Relaxed structures: CaNi4AsP2

One point defect at a time was put into CaNi4AsP2: P vacancy; As-on-P antisite; P-on-As antisite. The perfect cell has 32 atoms. Its lattice was held, and the atoms relaxed.

CaNi4AsP2 (P4/mmm), relaxed in PBEsol:
{"group": "P4/mmm", "cell": {"a": 3.874, "c": 7.225}, "sites": [["As", "1b", 0, 0, 0.5], ["Ca", "1a", 0, 0, 0], ["Ni", "4i", 0, 0.5, 0.3136], ["P", "2h", 0.5, 0.5, 0.1598]]}

A neutral P vacancy in CaNi4AsP2 (P4/mmm), 32-atom cell, relaxed in r2SCAN:
{"group": "I4mm", "cell": {"a": 7.791, "c": 14.537}, "sites": [["As", "8c", 0.246, 0.246, 0.4968], ["Ca", "8c", 0.2362, 0.2362, 0.253], ["Ni", "8d", 0, 0.2389, 0.9007], ["Ni", "8d", 0, 0.2466, 0.5962], ["Ni", "8d", 0, 0.254, 0.086], ["Ni", "8d", 0, 0.3243, 0.4289], ["P", "2a", 0, 0, 0.1618], ["P", "2a", 0, 0, 0.6706], ["P", "2a", 0, 0, 0.8228], ["P", "4b", 0, 0.5, 0.1657], ["P", "4b", 0, 0.5, 0.3184]]}

A neutral P vacancy in CaNi4AsP2 (P4/mmm), 32-atom cell, relaxed in PBEsol:
{"group": "I4mm", "cell": {"a": 7.747, "c": 14.451}, "sites": [["As", "8c", 0.2483, 0.2483, 0.4989], ["Ca", "8c", 0.2393, 0.2393, 0.2516], ["Ni", "8d", 0, 0.2464, 0.9036], ["Ni", "8d", 0, 0.247, 0.5957], ["Ni", "8d", 0, 0.2532, 0.0886], ["Ni", "8d", 0, 0.2811, 0.4167], ["P", "2a", 0, 0, 0.1635], ["P", "2a", 0, 0, 0.6725], ["P", "2a", 0, 0, 0.8271], ["P", "4b", 0, 0.5, 0.1678], ["P", "4b", 0, 0.5, 0.3256]]}

A neutral As-on-P antisite in CaNi4AsP2 (P4/mmm), 32-atom cell, relaxed in r2SCAN:
{"group": "I4mm", "cell": {"a": 7.791, "c": 14.537}, "sites": [["As", "2a", 0, 0, 0.3348], ["As", "8c", 0.2498, 0.2498, 0.5001], ["Ca", "8c", 0.2491, 0.2491, 0.2495], ["Ni", "8d", 0, 0.2463, 0.9056], ["Ni", "8d", 0, 0.2492, 0.5935], ["Ni", "8d", 0, 0.252, 0.092], ["Ni", "8d", 0, 0.2667, 0.4112], ["P", "2a", 0, 0, 0.1644], ["P", "2a", 0, 0, 0.6694], ["P", "2a", 0, 0, 0.8282], ["P", "4b", 0, 0.5, 0.1696], ["P", "4b", 0, 0.5, 0.3281]]}

A neutral As-on-P antisite in CaNi4AsP2 (P4/mmm), 32-atom cell, relaxed in PBEsol:
{"group": "I4mm", "cell": {"a": 7.747, "c": 14.451}, "sites": [["As", "2a", 0, 0, 0.3339], ["As", "8c", 0.25, 0.25, 0.5001], ["Ca", "8c", 0.2494, 0.2494, 0.2496], ["Ni", "8d", 0, 0.247, 0.9056], ["Ni", "8d", 0, 0.2495, 0.5935], ["Ni", "8d", 0, 0.2518, 0.0922], ["Ni", "8d", 0, 0.2652, 0.4108], ["P", "2a", 0, 0, 0.1651], ["P", "2a", 0, 0, 0.6697], ["P", "2a", 0, 0, 0.828], ["P", "4b", 0, 0.5, 0.17], ["P", "4b", 0, 0.5, 0.3278]]}

A neutral P-on-As antisite in CaNi4AsP2 (P4/mmm), 32-atom cell, relaxed in r2SCAN:
{"group": "I4/mmm", "cell": {"a": 7.791, "c": 14.537}, "sites": [["As", "2b", 0, 0, 0.5], ["As", "4c", 0, 0.5, 0], ["Ca", "4d", 0, 0.5, 0.25], ["Ca", "4e", 0, 0, 0.2511], ["Ni", "16n", 0, 0.2403, 0.09], ["Ni", "16n", 0, 0.252, 0.4069], ["P", "2a", 0, 0, 0], ["P", "16m", 0.2496, 0.2496, 0.1691]]}

A neutral P-on-As antisite in CaNi4AsP2 (P4/mmm), 32-atom cell, relaxed in PBEsol:
{"group": "I4/mmm", "cell": {"a": 7.747, "c": 14.451}, "sites": [["As", "2b", 0, 0, 0.5], ["As", "4c", 0, 0.5, 0], ["Ca", "4d", 0, 0.5, 0.25], ["Ca", "4e", 0, 0, 0.251], ["Ni", "16n", 0, 0.2409, 0.0902], ["Ni", "16n", 0, 0.2518, 0.4068], ["P", "2a", 0, 0, 0], ["P", "16m", 0.2495, 0.2495, 0.1696]]}
